Mg2FeOF4 (Cmcm)

The starting structure is that of Li2VOF4 (Cmcm), with V replaced by Fe, and Li replaced by Mg.

Method
VASP relaxed the atoms and the lattice in PBE+U, with PBE PAW potentials (O, F, Mg, Fe_pv), a 520 eV cutoff, Gaussian smearing of 0.05 eV, U = 5.3 eV on Fe d and 6×6×2 k-points along the computed cell's own vectors. r2SCAN was run once at that geometry, with no U, from the same starting spins. The spins are collinear and spin–orbit coupling is left out, so no moment has an orbital part. An atom's moment is the part within a sphere round it, so the atoms' moments needn't add up to the cell's. In a test, such moments on V to Ni lay typically 0.2 to 0.4 μB from measured ordered moments. In a test, a search of spin orders like the one below ended with antiparallel spins for three in four known antiferromagnets, and with parallel ones for seven in eight ferromagnets.

Computing times, on virtual CPUs of a shared Intel Xeon server
Method | k-points | Work | Runs | Total CPU time
PBE+U (VASP) | 6×6×2 | 1 cell of 16 atoms, relaxed | 3 | 58 min
r2SCAN (VASP) | 6×6×2 | 1 cell of 16 atoms, fixed geometry | 1 | 61 min
A total includes any relaxation, mostly from another method's geometry, and further runs for band edges, spin states, other properties or references, whose cells and meshes can differ.

The PBE+U formation energy is against the pure elements, each relaxed by the same method but with no U on Fe. It includes the fitted corrections of Wang et al. (2021) that the Materials Project uses: −0.687 eV for each O, −0.462 eV for each F and −2.256 eV for each Fe. In a test on known compounds, such values lay typically 0.05 eV per atom from measured enthalpies, and over 0.18 in one case of ten. It doesn't show whether the crystal is stable against other compounds.

Structure
The crystal is orthorhombic, Cmcm (No. 63), with a = 3.840 Å, b = 10.099 Å, c = 10.407 Å. These and the sites are of the conventional cell, and the computed one has 16 atoms.

Element | Site | Position | Spin moment in PBE+U (μB) | Spin moment in r2SCAN (μB)
O | 4c | 0, 0.2262, 1/4 | 0.05 | 0.11
F | 8f | 0, 0.6798, 0.0508 | 0.01 | 0.02
F | 8f | 0, 0.0538, 0.6080 | 0.02 | 0.03
Mg | 8f | 0, 0.1379, 0.0734 | 0.00 | 0.00
Fe | 4c | 0, 0.2010, 3/4 | 3.76 | 3.66

Results
Net spin moment of the 16-atom cell: PBE+U gives 8.00 μB, r2SCAN gives 8.00 μB
Formation energy: PBE+U gives −3.188 eV/atom
Volume: PBE+U gives 12.61 Å³ per atom

In PBE+U the state given has parallel spins, and a gap at the computed k-points. Its spins started with sizes of 5 μB on Fe. The crystal was first relaxed from a start with parallel spins, and one other pattern of signs was then tried at that geometry. The first state is the one given. The other had antiparallel spins that cancel, and lay within 1 meV per atom of Fe of it, above or below. So small a difference leaves the true order open. The relaxation kept the symmetry of the atoms and their starting spins. Any distortions of under 0.02 Å were then averaged out.